Relaxed structures: Al

In pure Al, one Al atom in 36 was replaced by Sb or Bi. All runs used one cell of 36 atoms, in which the atoms and the lattice relaxed.

Al (started in I4/mmm), relaxed in rVV10 (VASP):
{"group": "Fm-3m", "cell": {"a": 4.029}, "sites": [["Al", "4a", 0, 0, 0]]}

Al (I4/mmm), relaxed in BEEF-vdW (VASP):
{"group": "I4/mmm", "cell": {"a": 2.845, "c": 4.021}, "sites": [["Al", "2a", 0, 0, 0]]}

Al (I4/mmm), relaxed in r2SCAN+SOC (our DFT code):
{"group": "I4/mmm", "cell": {"a": 2.824, "c": 3.991}, "sites": [["Al", "2a", 0, 0, 0]]}

Al (started in I4/mmm), relaxed in HISS (our DFT code):
{"group": "Fm-3m", "cell": {"a": 4.006}, "sites": [["Al", "4a", 0, 0, 0]]}

Sb substituting for Al in Al (I4/mmm), 1 in 36, relaxed in r2SCAN (our DFT code):
{"group": "I4/mmm", "cell": {"a": 12.076, "c": 8.023}, "sites": [["Al", "2b", 0, 0, 0.5], ["Al", "4d", 0, 0.5, 0.25], ["Al", "8h", 0.1669, 0.1669, 0.5], ["Al", "8h", 0.1714, 0.1714, 0], ["Al", "8i", 0, 0.3319, 0], ["Al", "8j", 0, 0.3365, 0.5], ["Al", "16k", 0.1663, 0.3337, 0.25], ["Al", "16n", 0, 0.1719, 0.2579], ["Sb", "2a", 0, 0, 0]]}

Sb substituting for Al in Al (I4/mmm), 1 in 36, relaxed in PBEsol (our DFT code):
{"group": "I4/mmm", "cell": {"a": 12.136, "c": 8.07}, "sites": [["Al", "2b", 0, 0, 0.5], ["Al", "4d", 0, 0.5, 0.25], ["Al", "8h", 0.1669, 0.1669, 0.5], ["Al", "8h", 0.1712, 0.1712, 0], ["Al", "8i", 0, 0.3317, 0], ["Al", "8j", 0, 0.3366, 0.5], ["Al", "16k", 0.1663, 0.3337, 0.25], ["Al", "16n", 0, 0.1718, 0.258], ["Sb", "2a", 0, 0, 0]]}

Sb substituting for Al in Al (I4/mmm), 1 in 36, relaxed in BEEF-vdW (VASP):
{"group": "I4/mmm", "cell": {"a": 12.166, "c": 8.089}, "sites": [["Al", "2b", 0, 0, 0.5], ["Al", "4d", 0, 0.5, 0.25], ["Al", "8h", 0.1669, 0.1669, 0.5], ["Al", "8h", 0.1716, 0.1716, 0], ["Al", "8i", 0, 0.3317, 0], ["Al", "8j", 0, 0.3368, 0.5], ["Al", "16k", 0.1663, 0.3337, 0.25], ["Al", "16n", 0, 0.1722, 0.2585], ["Sb", "2a", 0, 0, 0]]}

Sb substituting for Al in Al (I4/mmm), 1 in 36, relaxed in r2SCAN+SOC (our DFT code):
{"group": "I4/mmm", "cell": {"a": 12.077, "c": 8.021}, "sites": [["Al", "2b", 0, 0, 0.5], ["Al", "4d", 0, 0.5, 0.25], ["Al", "8h", 0.167, 0.167, 0.5], ["Al", "8h", 0.1713, 0.1713, 0], ["Al", "8i", 0, 0.3319, 0], ["Al", "8j", 0, 0.3364, 0.5], ["Al", "16k", 0.1663, 0.3337, 0.25], ["Al", "16n", 0, 0.1719, 0.258], ["Sb", "2a", 0, 0, 0]]}

Sb substituting for Al in Al (I4/mmm), 1 in 36, relaxed in HSE06 (our DFT code):
{"group": "I4/mmm", "cell": {"a": 12.161, "c": 8.084}, "sites": [["Al", "2b", 0, 0, 0.5], ["Al", "4d", 0, 0.5, 0.25], ["Al", "8h", 0.1669, 0.1669, 0.5], ["Al", "8h", 0.1713, 0.1713, 0], ["Al", "8i", 0, 0.3317, 0], ["Al", "8j", 0, 0.3366, 0.5], ["Al", "16k", 0.1663, 0.3337, 0.25], ["Al", "16n", 0, 0.1719, 0.2581], ["Sb", "2a", 0, 0, 0]]}

Bi substituting for Al in Al (I4/mmm), 1 in 36, relaxed in r2SCAN (our DFT code):
{"group": "I4/mmm", "cell": {"a": 12.127, "c": 8.052}, "sites": [["Al", "2b", 0, 0, 0.5], ["Al", "4d", 0, 0.5, 0.25], ["Al", "8h", 0.1667, 0.1667, 0.5], ["Al", "8h", 0.1737, 0.1737, 0], ["Al", "8i", 0, 0.3315, 0], ["Al", "8j", 0, 0.3382, 0.5], ["Al", "16k", 0.1661, 0.3339, 0.25], ["Al", "16n", 0, 0.1743, 0.2619], ["Bi", "2a", 0, 0, 0]]}

Bi substituting for Al in Al (I4/mmm), 1 in 36, relaxed in PBEsol (our DFT code):
{"group": "I4/mmm", "cell": {"a": 12.183, "c": 8.101}, "sites": [["Al", "2b", 0, 0, 0.5], ["Al", "4d", 0, 0.5, 0.25], ["Al", "8h", "1/6", "1/6", 0.5], ["Al", "8h", 0.1736, 0.1736, 0], ["Al", "8i", 0, 0.3313, 0], ["Al", "8j", 0, 0.3384, 0.5], ["Al", "16k", 0.166, 0.334, 0.25], ["Al", "16n", 0, 0.1741, 0.2619], ["Bi", "2a", 0, 0, 0]]}

Bi substituting for Al in Al (I4/mmm), 1 in 36, relaxed in rVV10 (VASP):
{"group": "I4/mmm", "cell": {"a": 12.254, "c": 8.147}, "sites": [["Al", "2b", 0, 0, 0.5], ["Al", "4d", 0, 0.5, 0.25], ["Al", "8h", 0.1666, 0.1666, 0.5], ["Al", "8h", 0.1746, 0.1746, 0], ["Al", "8i", 0, 0.3311, 0], ["Al", "8j", 0, 0.3393, 0.5], ["Al", "16k", 0.1659, 0.3341, 0.25], ["Al", "16n", 0, 0.1751, 0.2636], ["Bi", "2a", 0, 0, 0]]}

Bi substituting for Al in Al (I4/mmm), 1 in 36, relaxed in BEEF-vdW (VASP):
{"group": "I4/mmm", "cell": {"a": 12.221, "c": 8.122}, "sites": [["Al", "2b", 0, 0, 0.5], ["Al", "4d", 0, 0.5, 0.25], ["Al", "8h", 0.1666, 0.1666, 0.5], ["Al", "8h", 0.1742, 0.1742, 0], ["Al", "8i", 0, 0.3312, 0], ["Al", "8j", 0, 0.3388, 0.5], ["Al", "16k", 0.166, 0.334, 0.25], ["Al", "16n", 0, 0.1747, 0.2627], ["Bi", "2a", 0, 0, 0]]}

Bi substituting for Al in Al (I4/mmm), 1 in 36, relaxed in r2SCAN+SOC (our DFT code):
{"group": "I4/mmm", "cell": {"a": 12.127, "c": 8.052}, "sites": [["Al", "2b", 0, 0, 0.5], ["Al", "4d", 0, 0.5, 0.25], ["Al", "8h", 0.1668, 0.1668, 0.5], ["Al", "8h", 0.1737, 0.1737, 0], ["Al", "8i", 0, 0.3314, 0], ["Al", "8j", 0, 0.3383, 0.5], ["Al", "16k", 0.1661, 0.3339, 0.25], ["Al", "16n", 0, 0.1744, 0.2622], ["Bi", "2a", 0, 0, 0]]}

Bi substituting for Al in Al (I4/mmm), 1 in 36, relaxed in HSE06 (our DFT code):
{"group": "I4/mmm", "cell": {"a": 12.211, "c": 8.117}, "sites": [["Al", "2b", 0, 0, 0.5], ["Al", "4d", 0, 0.5, 0.25], ["Al", "8h", 0.1666, 0.1666, 0.5], ["Al", "8h", 0.1738, 0.1738, 0], ["Al", "8i", 0, 0.3313, 0], ["Al", "8j", 0, 0.3384, 0.5], ["Al", "16k", 0.1661, 0.3339, 0.25], ["Al", "16n", 0, 0.1743, 0.2621], ["Bi", "2a", 0, 0, 0]]}

Bi substituting for Al in Al (I4/mmm), 1 in 36, relaxed in HISS (our DFT code):
{"group": "I4/mmm", "cell": {"a": 12.16, "c": 8.077}, "sites": [["Al", "2b", 0, 0, 0.5], ["Al", "4d", 0, 0.5, 0.25], ["Al", "8h", 0.1666, 0.1666, 0.5], ["Al", "8h", 0.1737, 0.1737, 0], ["Al", "8i", 0, 0.3314, 0], ["Al", "8j", 0, 0.3381, 0.5], ["Al", "16k", 0.1661, 0.3339, 0.25], ["Al", "16n", 0, 0.1743, 0.2618], ["Bi", "2a", 0, 0, 0]]}
